Relaxed structures: AgCu2Sn

In AgCu2Sn, every Cu atom was replaced by Co, Ni, Pd or Au. Each began in the structure of AgCu2Sn, and the atoms and the lattice relaxed within its symmetry.

AgNi2Sn (Pmm2), held on the lattice of AgCu2Sn, relaxed in PBEsol (VASP):
{"group": "Pmm2", "cell": {"a": 4.416, "b": 5.593, "c": 4.989}, "sites": [["Ag", "2g", 0, 0.2506, 0.1475], ["Ni", "1b", 0, 0.5, 0.674], ["Ni", "1c", 0.5, 0, 0.3509], ["Ni", "2h", 0.5, 0.2498, 0.8243], ["Sn", "1a", 0, 0, 0.6609], ["Sn", "1d", 0.5, 0.5, 0.3707]]}
